Computed properties of Co4CdIn3 (P4/mmm)

This crystal was modelled from Co4ZnGa3 (P4/mmm) by replacing Ga by In, then replacing Zn by Cd.

Method
Structure relaxed by r2SCAN in our DFT code. Also run on that structure: PBEsol+SOC (VASP). Relaxed separately: the hybrid HSE06 (our DFT code) and PBEsol (our DFT code).

Computing times, on virtual CPUs of a shared AMD EPYC server
Method | k-points | One run
r2SCAN (our DFT code) | 13×13×3 | 48 s on 1 CPU
PBEsol (our DFT code) | 13×13×3 | 34 s on 1 CPU
PBEsol+SOC (VASP) | 13×13×3 | not given
OFR2 (VASP) | 13×13×3 | not given
r2SCAN+rVV10 (our DFT code) | 13×13×3 | 28 s on 1 CPU
HSE06 (our DFT code) | 11×11×3 | 29 s on 8 CPUs
One run is the wall time to compute the 8-atom cell from scratch, at fixed geometry with those k-points, plus any analysis of its bands, orbitals and charges, which differs between methods.

The properties listed below are for a state with no moment on Co. HSE06 tends to make a metal's bands too wide and its moments too large, so a GGA is often nearer to measurement. The density of states is a broadened average over interpolated bands, and can be 20% or more from the value at the Fermi level itself.

Structure
The crystal is tetragonal, P4/mmm (No. 123), with a = 3.083 Å, c = 12.316 Å. Its sites are Co 2g (0, 0, 0.1293), 2g (0, 0, 0.3756); Cd 1c (1/2, 1/2, 0); In 1d (1/2, 1/2, 1/2), 2h (1/2, 1/2, 0.2483).

Stability
At 0 K, PBEsol finds no imaginary vibration at the zone centre. In r2SCAN it is unstable against its elements.

Properties
Property | Method and value
Formation energy (eV/atom) | r2SCAN gives 0.300, HSE06 gives 0.453, PBEsol gives 0.162
Volume per atom (Å³) | r2SCAN gives 14.63, HSE06 gives 14.59, PBEsol gives 14.42
Bulk modulus (GPa) | r2SCAN gives 149, HSE06 gives 145, PBEsol gives 152
Density of states at E_F (states/eV per atom) | r2SCAN gives 0.53, HSE06 gives 0.24, PBEsol gives 0.63, PBEsol+SOC gives 0.64
Shear modulus (GPa) | r2SCAN gives 72, HSE06 gives 79, PBEsol gives 67
Debye temperature from elasticity (K) | r2SCAN gives 368, HSE06 gives 384, PBEsol gives 354
Highest phonon at Γ (cm⁻¹) | HSE06 gives 219, PBEsol gives 218

It has no band gap in r2SCAN, and the states at the Fermi level are mainly Co d. It has none in HSE06 either.